Relaxed structures: La2MgIn9

One point defect at a time was put into La2MgIn9: Mg-on-In antisite (next to 8 In, 3 La and 1 Mg); Mg interstitial; La interstitial. The perfect cell has 36 atoms. Its lattice was held, and the atoms relaxed.

La2MgIn9 (P-3m1), relaxed in r2SCAN:
{"group": "P-3m1", "cell": {"a": 6.637, "c": 8.294}, "sites": [["In", "3e", 0, 0.5, 0], ["In", "6i", 0.1634, 0.3268, 0.6804], ["La", "2d", "1/3", "2/3", 0.343], ["Mg", "1a", 0, 0, 0]]}

A neutral Mg-on-In antisite (next to 8 In, 3 La and 1 Mg) in La2MgIn9 (P-3m1), 36-atom cell, relaxed in r2SCAN:
36
Lattice="9.4817 0.0956 -4.7886 0.0956 4.7886 -9.4817 4.7886 9.4817 -0.0956" pbc="T T T"
In 7.266 4.881 -11.997
In 9.589 7.225 -11.922
In 11.869 9.542 -11.856
In 7.221 9.587 -11.9
In 9.59 11.884 -11.864
La 4.864 4.874 -9.554
In 7.285 7.286 -9.581
Mg 9.58 9.552 -9.553
In 7.225 11.939 -9.575
In 11.865 11.865 -9.557
La 9.461 4.81 -9.54
In 2.418 7.156 -9.548
La 4.845 9.504 -9.46
In 9.625 7.224 -7.264
In 7.292 9.58 -7.258
In 4.882 11.985 -7.292
In 11.926 9.589 -7.226
In 9.567 11.916 -7.233
In 9.536 2.459 -7.113
In 2.429 4.805 -7.149
In 7.087 4.773 -7.092
In 4.768 7.085 -7.083
In 11.961 7.224 -4.928
La 4.859 9.559 -4.856
Mg 9.48 0.127 -4.824
In 7.129 2.429 -4.796
In 2.491 2.529 -4.766
Mg 4.827 4.777 -4.817
La 9.507 4.857 -4.817
In 2.459 7.079 -4.766
In 7.084 7.102 -4.783
La 9.5 9.499 -4.805
In 4.759 2.526 -2.49
Mg 2.493 4.807 -2.489
In 4.769 7.095 -2.443
In 7.079 9.454 -2.39

A neutral Mg-on-In antisite (next to 8 In, 3 La and 1 Mg) in La2MgIn9 (P-3m1), 36-atom cell, relaxed in PBE:
36
Lattice="9.5595 0.0942 -4.8268 0.0942 4.8268 -9.5595 4.8268 9.5595 -0.0942" pbc="T T T"
In 7.305 4.911 -12.072
In 9.664 7.282 -12.021
In 11.982 9.635 -11.969
In 7.281 9.659 -12
In 9.673 11.995 -11.979
In 7.285 12.029 -9.653
La 4.889 4.901 -9.622
La 9.553 4.858 -9.623
In 2.451 7.227 -9.628
In 7.323 7.323 -9.643
La 4.888 9.592 -9.552
Mg 9.657 9.626 -9.627
In 11.979 11.981 -9.646
In 9.683 7.267 -7.305
In 7.329 9.647 -7.299
In 12.025 9.659 -7.282
In 9.644 12.013 -7.29
In 4.905 12.059 -7.326
In 9.616 2.49 -7.185
In 2.445 4.841 -7.21
In 7.161 4.828 -7.165
In 4.818 7.162 -7.158
Mg 9.56 0.115 -4.86
Mg 4.86 4.815 -4.856
La 9.584 4.885 -4.854
In 12.041 7.266 -4.947
La 4.886 9.624 -4.881
La 9.588 9.59 -4.854
In 7.19 2.449 -4.835
In 2.492 2.531 -4.794
In 2.476 7.138 -4.804
In 7.159 7.174 -4.83
In 4.79 2.53 -2.492
Mg 2.501 4.839 -2.497
In 4.81 7.151 -2.463
In 7.155 9.553 -2.427

A neutral Mg interstitial in La2MgIn9 (P-3m1), 36-atom cell, relaxed in r2SCAN:
{"group": "R-3", "cell": {"a": 11.496, "c": 24.882}, "sites": [["In", "9e", 0, 0.5, 0], ["In", "18f", 0.0015, 0.1985, 0.5717], ["In", "18f", 0.0061, 0.5027, 0.663], ["In", "18f", 0.0073, 0.8458, 0.7731], ["In", "18f", 0.0073, 0.1617, 0.8906], ["La", "18f", 0.0013, 0.6768, 0.551], ["Mg", "3a", 0, 0, 0], ["Mg", "3b", 0, 0, 0.5], ["Mg", "6c", 0, 0, 0.3376]]}

A neutral Mg interstitial in La2MgIn9 (P-3m1), 36-atom cell, relaxed in PBE:
{"group": "R-3", "cell": {"a": 11.593, "c": 25.081}, "sites": [["In", "9e", 0, 0.5, 0], ["In", "18f", 0.0017, 0.1969, 0.5711], ["In", "18f", 0.0059, 0.5013, 0.6629], ["In", "18f", 0.0064, 0.1619, 0.8901], ["In", "18f", 0.0068, 0.8447, 0.7743], ["La", "18f", 0.001, 0.6761, 0.5515], ["Mg", "3a", 0, 0, 0], ["Mg", "3b", 0, 0, 0.5], ["Mg", "6c", 0, 0, 0.3362]]}

A neutral La interstitial in La2MgIn9 (P-3m1), 36-atom cell, relaxed in r2SCAN:
37
Lattice="9.4817 0.0956 -4.7886 0.0956 4.7886 -9.4817 4.7886 9.4817 -0.0956" pbc="T T T"
In 9.486 7.33 -12.214
In 7.267 5.069 -12.06
In 11.895 9.721 -12.081
In 9.528 12.02 -12.012
In 7.109 7.382 -9.87
In 11.95 12.121 -9.764
La 4.819 4.946 -9.7
La 4.749 9.663 -9.707
In 7.191 12.071 -9.683
La 9.505 5.047 -9.574
In 2.365 7.169 -9.575
La 9.611 9.638 -9.584
Mg 11.565 7.325 -7.401
In 2.351 4.812 -7.348
In 4.876 7.243 -7.321
In 8.726 7.306 -7.313
In 7.037 9.805 -7.337
In 4.867 12.092 -7.268
In 9.49 2.552 -7.223
In 4.662 2.681 -7.151
In 6.975 4.812 -7.188
In 11.938 10.169 -7.187
In 2.44 7.121 -5.448
La 9.617 5.075 -5.045
La 9.505 9.552 -5.014
Mg 9.457 0.219 -4.945
In 2.394 2.479 -4.933
In 7.063 2.727 -4.861
Mg 4.653 5.03 -4.856
La 4.686 9.564 -4.894
In 7.001 7.196 -4.811
In 11.997 7.455 -4.565
In 4.808 2.538 -2.695
In 2.463 4.395 -2.626
In 7.127 4.92 -2.611
In 7.113 9.665 -2.577
In 5.003 7.298 -2.458

A neutral La interstitial in La2MgIn9 (P-3m1), 36-atom cell, relaxed in PBE:
37
Lattice="9.5595 0.0942 -4.8268 0.0942 4.8268 -9.5595 4.8268 9.5595 -0.0942" pbc="T T T"
In 9.574 7.398 -12.286
In 11.998 9.787 -12.18
In 7.302 5.088 -12.147
In 9.619 12.125 -12.115
In 7.161 7.429 -9.95
In 12.042 12.214 -9.856
La 4.846 4.976 -9.764
La 4.804 9.741 -9.77
In 7.24 12.166 -9.79
La 9.587 5.093 -9.66
In 2.407 7.252 -9.656
La 9.688 9.704 -9.665
Mg 11.562 7.423 -7.451
In 2.375 4.863 -7.406
In 4.941 7.304 -7.376
In 8.757 7.351 -7.36
In 7.105 9.899 -7.396
In 9.599 2.589 -7.297
In 7.05 4.809 -7.265
In 12.059 10.245 -7.262
In 4.898 12.197 -7.332
In 4.694 2.67 -7.239
In 2.508 7.172 -5.44
La 9.674 5.102 -5.071
La 9.589 9.638 -5.062
Mg 9.53 0.24 -4.972
In 2.411 2.511 -4.958
In 7.13 2.718 -4.882
Mg 4.73 5.008 -4.932
La 4.74 9.667 -4.948
In 7.053 7.27 -4.826
In 12.091 7.495 -4.626
In 4.813 2.537 -2.686
In 2.507 4.51 -2.646
In 7.175 4.967 -2.618
In 7.172 9.74 -2.6
In 4.958 7.353 -2.494
